Relaxed structures: Mg6CuSn

The amount of In in Mg6CuSn was varied, by putting it in place of one Mg atom (site 1 of 4) in cells of 32, 16 and 8 atoms. In each cell the atoms and the lattice relaxed.

Mg6CuSn (Amm2), relaxed in PBE (VASP):
{"group": "Amm2", "cell": {"a": 4.959, "b": 6.173, "c": 11.133}, "sites": [["Cu", "2a", 0, 0, 0.8683], ["Mg", "2a", 0, 0, 0.3292], ["Mg", "2b", 0.5, 0, 0.1655], ["Mg", "4d", 0, 0.2464, 0.0779], ["Mg", "4e", 0.5, 0.2406, 0.9078], ["Sn", "2b", 0.5, 0, 0.6656]]}

In substituting for Mg (site 1 of 4) in Mg6CuSn (Amm2), 4.17% In, relaxed in PBE (VASP):
32
Lattice="-5.0558 6.2044 0.032 5.0558 6.2044 0.032 0 -0.0602 -10.8858" pbc="T T T"
Mg 0 1.526 -9.951
Mg 0 4.67 -10.019
Mg 0 7.698 -9.977
Mg 0 10.841 -9.913
Sn -2.51 9.271 -9.053
Sn 2.51 9.271 -9.053
Mg -2.538 6.17 -9.049
Mg 2.538 6.17 -9.049
Mg 0 0.016 -7.254
Mg 0 6.148 -7.269
Cu 0 9.061 -7.167
Cu 0 2.967 -6.792
Mg -2.488 4.557 -6.43
Mg 2.488 4.557 -6.43
Mg -2.54 7.764 -6.383
Mg 2.54 7.764 -6.383
In 0 10.678 -4.702
Mg 0 4.551 -4.556
Mg 0 7.724 -4.578
Mg 0 1.406 -4.42
Mg -2.513 3.096 -3.637
Mg 2.513 3.096 -3.637
Sn -2.407 6.192 -3.591
Sn 2.407 6.192 -3.591
Mg 0 3.104 -1.8
Mg 0 9.392 -1.825
Cu 0 6.296 -1.533
Cu 0 0.069 -1.354
Mg -2.533 4.731 -0.959
Mg 2.533 4.731 -0.959
Mg -2.52 7.73 -0.95
Mg 2.52 7.73 -0.95

In substituting for Mg (site 1 of 4) in Mg6CuSn (Amm2), 8.33% In, relaxed in PBE (VASP):
16
Lattice="0 -6.1767 -0.0973 5.123 -3 5.4323 -5.123 -3 5.4323" pbc="T T T"
Mg 0 -4.556 0.831
Mg 0 -1.399 0.858
Cu 0 -3.221 3.279
Mg 0 -6.167 3.601
Mg -2.736 -7.551 4.382
Mg 2.736 -7.551 4.382
Mg -2.414 -4.407 4.515
Mg 2.414 -4.407 4.515
In 0 -8.43 5.696
Mg 0 -5.125 6.836
Mg -2.57 -9.048 7.177
Mg 2.57 -9.048 7.177
Sn -2.751 -5.989 7.245
Sn 2.751 -5.989 7.245
Mg 0 -8.662 8.856
Cu 0 -5.867 9.543

In substituting for Mg (site 1 of 4) in Mg6CuSn (Amm2), 16.7% In, relaxed in PBE (VASP) (doubtful):
8
Lattice="5.1807 0 0 0 6.1182 0.1657 0 -2.9101 5.3852" pbc="T T T"
In 0 1.424 0.763
Mg 0 4.522 1.079
Mg 2.59 0.106 1.824
Sn 2.59 3.151 1.97
Mg 0 0.227 3.599
Cu 0 3.101 3.953
Mg 2.59 -1.406 4.432
Mg 2.59 1.709 4.583
